Relaxed structures: WMo3N2

Films of WMo3N2 with (010) faces were cut to different thicknesses. Each has the bulk's composition, and bare surfaces. Indices refer to the conventional cell of the ordered crystal (Imm2). On the tetragonal axes of the simpler crystal in which Mo and W aren't told apart, (010) is of the type {100}. The in-plane lattice was held at the bulk's, and all atoms relaxed.

The (010) surface of WMo3N2 (Imm2), 4.2 Å film, relaxed in PBE (Quantum ESPRESSO):
12
Lattice="4.2104 0 0 0 8.2212 0 0 0 15.1203" pbc="T T F"
N 2.105 0.042 6.306
N 0 6.123 6.294
Mo 0 0.123 6.595
W 2.105 6.072 6.597
Mo 2.105 2.108 6.74
Mo 0 4.031 6.727
Mo 0 6.218 8.38
Mo 2.105 8.142 8.393
W 0 1.961 8.523
Mo 2.105 4.233 8.526
N 2.105 2.012 8.826
N 0 4.152 8.814

The (010) surface of WMo3N2 (Imm2), 6.4 Å film, relaxed in PBE (Quantum ESPRESSO):
18
Lattice="4.2104 0 0 0 8.2212 0 0 0 17.2406" pbc="T T F"
N 2.105 0.132 6.345
N 0 6.032 6.358
Mo 2.105 2.199 6.613
Mo 0 3.94 6.613
W 2.105 6.237 6.618
Mo 0 8.181 6.603
W 0 1.816 8.62
N 2.105 2.062 8.62
N 0 4.1 8.62
Mo 2.105 4.362 8.62
Mo 0 6.22 8.62
Mo 2.105 8.157 8.62
Mo 2.105 2.199 10.627
Mo 0 3.94 10.628
W 2.105 6.237 10.622
Mo 0 8.181 10.637
N 2.105 0.132 10.895
N 0 6.032 10.883

The (010) surface of WMo3N2 (Imm2), 8.5 Å film, relaxed in PBE (Quantum ESPRESSO):
24
Lattice="4.2104 0 0 0 8.2212 0 0 0 19.3609" pbc="T T F"
N 2.105 0.1 6.318
N 0 6.043 6.33
Mo 2.105 2.154 6.645
Mo 0 3.968 6.636
W 2.105 6.215 6.614
Mo 0 8.191 6.584
W 0 1.871 8.583
N 2.105 2.126 8.649
N 0 4.058 8.637
Mo 2.105 4.317 8.637
Mo 0 6.194 8.555
Mo 2.105 8.201 8.567
Mo 0 0.206 10.724
N 0 6.237 10.712
N 2.105 8.168 10.724
Mo 2.105 2.084 10.806
Mo 0 4.091 10.794
W 2.105 5.982 10.778
W 0 2.104 12.747
Mo 0 6.265 12.716
Mo 2.105 8.079 12.725
Mo 2.105 4.081 12.777
N 2.105 1.932 13.031
N 0 4.21 13.043
